Relaxed structures: Lu2CaS4

In Lu2CaS4, every Lu atom was replaced by Al, Sc or Y. Each began in the structure of Lu2CaS4, and the atoms and the lattice relaxed within its symmetry.

Sc2CaS4 (I41/amd), held on the lattice of Lu2CaS4, relaxed in PBE (VASP):
{"group": "I4_1/amd", "origin": 2, "cell": {"a": 8.01, "c": 11.325}, "sites": [["Ca", "4b", 0, 0.25, 0.375], ["S", "16h", 0, 0.0308, 0.7653], ["Sc", "8c", 0, 0, 0]]}
